Relaxed structures: Mg5MnS6

One point defect at a time was put into Mg5MnS6: Mg vacancy (site 2 of 3); F interstitial. The perfect cell has 36 atoms. Its lattice was held, and the atoms relaxed.

Mg5MnS6 (C2/m), spin-polarized, relaxed in r2SCAN+rVV10:
{"group": "C2/m", "cell": {"a": 6.356, "b": 11.008, "c": 6.353, "beta": 109.47}, "sites": [["Mg", "2a", 0, 0, 0], ["Mg", "4g", 0, 0.3337, 0], ["Mg", "4h", 0, 0.1668, 0.5], ["Mn", "2d", 0, 0.5, 0.5], ["S", "4i", 0.2499, 0, 0.7498], ["S", "8j", 0.2499, 0.3333, 0.7498]]}

A neutral Mg vacancy (site 2 of 3) in Mg5MnS6 (C2/m), 36-atom cell, spin-polarized, relaxed in HSE06:
35
Lattice="-1.0584 -5.5147 -6.0038 -1.0584 5.5147 -6.0038 8.4932 0 -5.9992" pbc="T T T"
Mg 5.314 -1.835 -15.006
S 3.207 -1.74 -13.618
S 6.492 0.023 -13.577
S 6.37 -3.691 -13.466
S 3.244 1.86 -13.477
S 6.411 3.71 -13.477
Mg -1.998 -0.008 -12.042
Mg 4.133 -0.008 -11.97
Mg 1.067 1.77 -12.006
S 5.274 -1.805 -10.53
S 5.316 1.824 -10.541
S 2.103 3.639 -10.53
S 5.194 -5.492 -10.43
S -1.073 -1.74 -10.394
S 2.051 0.038 -10.372
Mg 0.03 -3.664 -9.02
Mg 6.372 -3.65 -9.002
Mg 3.159 -1.832 -9.003
Mn 0.01 -0.029 -9.019
Mn 6.372 0.031 -9.002
Mg 3.163 1.851 -8.988
Mg 0.034 3.683 -9.006
Mn 3.182 5.485 -8.989
S 0.952 1.666 -7.625
S 1.09 -1.876 -7.479
S 4.254 0.021 -7.489
Mg -1.051 -1.824 -6.017
Mg 5.302 -1.824 -5.988
Mg 2.125 -0.021 -6.002
Mg -1.037 1.846 -6.004
Mg 5.288 1.846 -6
S -0.052 -3.655 -4.532
S -0.003 0.021 -4.516
S 3.299 1.666 -4.379
S 2.2 0.038 -1.633

A neutral Mg vacancy (site 2 of 3) in Mg5MnS6 (C2/m), 36-atom cell, spin-polarized, relaxed in PBEsol:
35
Lattice="-1.0525 -5.4821 -5.9678 -1.0525 5.4821 -5.9678 8.4418 0 -5.9625" pbc="T T T"
Mg 5.281 -1.814 -14.915
S 3.159 -1.716 -13.537
S 6.457 0.023 -13.5
S 3.208 1.838 -13.407
Mg -2.002 -0.005 -11.961
Mg 4.121 -0.005 -11.907
Mg 1.06 1.757 -11.934
S 5.259 -1.775 -10.452
S 5.296 1.797 -10.458
S 5.157 -5.459 -10.362
S -1.039 -1.716 -10.331
S 2.016 0.021 -10.314
Mg 0.035 -3.647 -8.966
Mg 3.138 -1.826 -8.954
Mn 0.018 -0.039 -8.968
Mg 6.333 -3.632 -8.947
Mn 6.333 0.035 -8.947
Mg 3.137 1.835 -8.934
Mg 0.034 3.656 -8.946
Mn 3.154 5.443 -8.931
S 0.936 1.641 -7.591
S 4.249 0.017 -7.467
S 1.068 -1.846 -7.442
S 7.407 -1.775 -7.442
S 7.371 1.797 -7.436
Mg -1.05 -1.811 -5.98
Mg 5.274 -1.811 -5.952
Mg 2.112 -0.003 -5.966
Mg -1.022 1.846 -5.964
Mg 5.247 1.846 -5.968
S -0.036 -3.644 -4.493
S 3.156 -1.846 -4.49
S -0.024 0.017 -4.465
S 3.288 1.641 -4.341
S 2.209 0.021 -1.618

A neutral Mg vacancy (site 2 of 3) in Mg5MnS6 (C2/m), 36-atom cell, spin-polarized, relaxed in r2SCAN:
35
Lattice="-1.0598 -5.5191 -6.0039 -1.0598 5.5191 -6.0039 8.5006 0 -5.9985" pbc="T T T"
Mg 5.317 -1.833 -15.005
S 3.198 -1.741 -13.616
S 6.481 0.02 -13.569
S 6.369 -3.696 -13.473
S 3.234 1.856 -13.483
Mg -2.013 -0.009 -12.035
Mg 4.147 -0.009 -11.977
Mg 1.067 1.766 -12.006
S 5.286 -1.804 -10.524
S 5.326 1.823 -10.533
S 5.214 -5.499 -10.438
S -1.063 -1.741 -10.396
S 2.059 0.035 -10.383
Mg 0.031 -3.667 -9.022
Mg 6.377 -3.657 -9.001
Mg 3.159 -1.833 -9.01
Mn 0.016 -0.031 -9.021
Mn 6.377 0.032 -9.001
Mg 3.164 1.852 -8.987
Mg 0.035 3.686 -8.999
Mn 3.179 5.488 -8.987
S 0.953 1.668 -7.626
S 1.082 -1.866 -7.484
S 7.468 -1.804 -7.478
S 4.263 0.019 -7.495
Mg -1.055 -1.825 -6.015
Mg 5.309 -1.825 -5.989
Mg 2.127 -0.01 -6.002
Mg -1.035 1.846 -6.006
Mg 5.289 1.846 -5.999
S -0.04 -3.663 -4.525
S 3.172 -1.866 -4.52
S -0.009 0.019 -4.509
S 3.301 1.668 -4.378
S 2.195 0.035 -1.621

A neutral Mg vacancy (site 2 of 3) in Mg5MnS6 (C2/m), 36-atom cell, spin-polarized, relaxed in r2SCAN+rVV10:
35
Lattice="-1.0568 -5.504 -5.99 -1.0568 5.504 -5.99 8.4772 0 -5.9847" pbc="T T T"
Mg 5.303 -1.828 -14.971
S 3.183 -1.738 -13.58
S 6.459 0.021 -13.535
S 3.222 1.85 -13.455
S 6.351 -3.684 -13.443
Mg -2.013 -0.008 -12.004
Mg 4.142 -0.008 -11.953
Mg 1.064 1.76 -11.978
S 5.273 -1.8 -10.499
S 5.312 1.82 -10.508
S 5.204 -5.483 -10.417
S -1.054 -1.738 -10.376
S 2.053 0.029 -10.364
Mg 0.029 -3.658 -8.999
Mg 6.36 -3.647 -8.981
Mg 3.15 -1.828 -8.99
Mn 0.017 -0.031 -9.001
Mn 6.36 0.031 -8.981
Mg 3.156 1.846 -8.968
Mg 0.035 3.676 -8.977
Mn 3.168 5.473 -8.965
S 0.954 1.667 -7.607
S 1.078 -1.86 -7.466
S 7.446 -1.8 -7.462
S 4.251 0.018 -7.48
Mg -1.053 -1.819 -6
Mg 5.295 -1.819 -5.976
Mg 2.121 -0.007 -5.988
Mg -1.029 1.845 -5.989
Mg 5.271 1.845 -5.988
S -0.037 -3.654 -4.512
S 3.165 -1.86 -4.51
S -0.009 0.018 -4.497
S 3.288 1.667 -4.37
S 2.189 0.029 -1.612

A neutral F interstitial in Mg5MnS6 (C2/m), 36-atom cell, spin-polarized, relaxed in HSE06:
37
Lattice="-1.0584 -5.5147 -6.0038 -1.0584 5.5147 -6.0038 8.4932 0 -5.9992" pbc="T T T"
Mg 5.27 -1.849 -14.924
S 6.357 0.034 -13.495
S 6.384 -3.721 -13.449
Mg 7.359 1.798 -12.151
Mg 4.206 -0.008 -12.039
Mg 1.094 1.807 -11.996
S 5.278 -1.831 -10.594
S 5.366 1.909 -10.568
S 5.355 5.47 -10.553
S 2.14 -0.011 -10.544
S -1.018 1.798 -10.531
S -0.881 -1.628 -9.842
Mg 6.343 -3.693 -9.118
Mn 6.359 0.052 -9.086
Mg 3.251 1.852 -9.091
Mg 3.209 -1.828 -9.045
Mn 3.212 5.492 -9.046
Mg 0.036 -3.723 -8.927
Mn 0.099 0.056 -8.796
S 7.266 -1.822 -7.76
S 1.195 1.777 -7.67
S 4.251 0.021 -7.554
S 4.232 -3.685 -7.549
S 1.117 -1.78 -7.452
S 4.219 3.671 -7.524
Mg 5.307 -1.814 -6.103
F -0.205 3.467 -6.128
Mg -1.038 5.358 -6.07
Mg -1.056 -1.858 -5.993
Mg 2.179 0.031 -6.008
Mg 5.299 1.832 -6.036
Mg 1.923 3.684 -5.938
S 3.204 -1.828 -4.553
S 0.02 0.1 -4.576
S 3.168 1.875 -4.537
Mg 1.04 -1.835 -3.059
S 2.166 0.021 -1.56

A neutral F interstitial in Mg5MnS6 (C2/m), 36-atom cell, spin-polarized, relaxed in PBEsol:
37
Lattice="-1.0525 -5.4821 -5.9678 -1.0525 5.4821 -5.9678 8.4418 0 -5.9625" pbc="T T T"
Mg 5.222 -1.838 -14.824
S 6.325 0.041 -13.421
Mg 7.348 1.78 -12.062
Mg 4.185 0.001 -11.961
Mg 7.39 -1.837 -11.921
Mg 1.079 1.816 -11.928
S 5.256 -1.799 -10.509
S 2.097 -0.016 -10.472
S 5.348 1.877 -10.491
S 5.284 5.447 -10.464
S -1.005 1.768 -10.438
S -0.925 -1.597 -9.831
Mg 6.301 -3.667 -9.044
Mg 3.181 -1.812 -8.984
Mn 6.321 0.056 -9.013
Mg 3.243 1.828 -9.047
Mg 0.02 -3.676 -8.887
Mn 0.071 0.033 -8.785
S 7.208 -1.774 -7.694
S 1.179 1.674 -7.665
S 1.135 -5.43 -7.547
S 4.198 -3.672 -7.509
S 4.243 0.022 -7.517
S 4.156 3.663 -7.477
S 1.089 -1.757 -7.423
S 7.39 1.772 -7.402
F -0.105 3.432 -6.216
Mg 5.27 -1.805 -6.048
Mg 2.162 0.016 -5.964
Mg 5.264 1.823 -5.987
Mg -1.005 5.319 -5.991
Mg 1.952 3.667 -5.927
S 3.191 -1.805 -4.5
S 0 0.084 -4.522
S 3.148 1.854 -4.505
Mg 1.038 -1.823 -2.994
Mn 4.244 -0.012 -3.022

A neutral F interstitial in Mg5MnS6 (C2/m), 36-atom cell, spin-polarized, relaxed in r2SCAN:
37
Lattice="-1.0598 -5.5191 -6.0039 -1.0598 5.5191 -6.0039 8.5006 0 -5.9985" pbc="T T T"
Mg 5.271 -1.846 -14.921
S 6.362 0.041 -13.492
S 6.388 -3.72 -13.448
Mg 7.376 1.79 -12.137
Mg 7.44 -1.852 -11.99
Mg 4.211 -0.006 -12.037
Mg 1.089 1.817 -11.997
S 5.285 -1.825 -10.583
S 5.375 1.905 -10.56
S 2.131 -0.015 -10.546
S -1.018 1.803 -10.514
S 5.344 5.487 -10.541
S -0.915 -1.605 -9.885
Mg 6.346 -3.687 -9.103
Mn 6.368 0.054 -9.069
Mg 3.261 1.846 -9.096
Mg 3.206 -1.828 -9.042
Mg 0.021 -3.699 -8.935
Mn 0.085 0.04 -8.823
S 7.269 -1.807 -7.736
S 1.198 1.719 -7.704
S 1.109 -5.481 -7.571
S 4.261 0.02 -7.554
S 4.232 -3.688 -7.547
S 1.109 -1.781 -7.455
S 4.21 3.677 -7.524
F -0.139 3.43 -6.207
Mg 5.31 -1.811 -6.09
Mg 2.179 0.024 -6.006
Mg 5.304 1.835 -6.031
Mg 1.935 3.687 -5.955
Mg -1.016 5.339 -6.038
S 0.014 0.096 -4.564
S 3.209 -1.824 -4.543
S 3.162 1.877 -4.539
Mg 1.044 -1.835 -3.036
Mn 4.269 -0.016 -3.038

A neutral F interstitial in Mg5MnS6 (C2/m), 36-atom cell, spin-polarized, relaxed in r2SCAN+rVV10:
37
Lattice="-1.0568 -5.504 -5.99 -1.0568 5.504 -5.99 8.4772 0 -5.9847" pbc="T T T"
Mg 5.255 -1.843 -14.884
S 6.344 0.04 -13.461
S 6.371 -3.711 -13.416
Mg 7.36 1.789 -12.111
Mg 7.42 -1.846 -11.962
Mg 4.201 -0.004 -12.008
Mg 1.086 1.813 -11.971
S 5.271 -1.819 -10.557
S 2.122 -0.016 -10.52
S -1.015 1.795 -10.488
S 5.361 1.9 -10.537
S 5.328 5.471 -10.515
S -0.918 -1.603 -9.866
Mg 6.328 -3.679 -9.081
Mg 3.253 1.84 -9.077
Mg 3.197 -1.823 -9.02
Mn 6.351 0.054 -9.048
Mg 0.021 -3.688 -8.915
Mn 0.083 0.041 -8.807
S 7.25 -1.804 -7.717
S 1.194 1.714 -7.685
S 1.109 -5.463 -7.556
S 4.221 -3.678 -7.529
S 4.249 0.02 -7.536
S 4.195 3.667 -7.504
S 1.105 -1.777 -7.438
F -0.131 3.427 -6.201
Mg 5.295 -1.806 -6.075
Mg 2.172 0.023 -5.991
Mg 5.289 1.829 -6.015
Mg -1.011 5.325 -6.02
Mg 1.935 3.677 -5.945
S 0.014 0.095 -4.553
S 3.199 -1.821 -4.531
S 3.154 1.871 -4.528
Mg 1.042 -1.829 -3.025
Mn 4.257 -0.015 -3.032
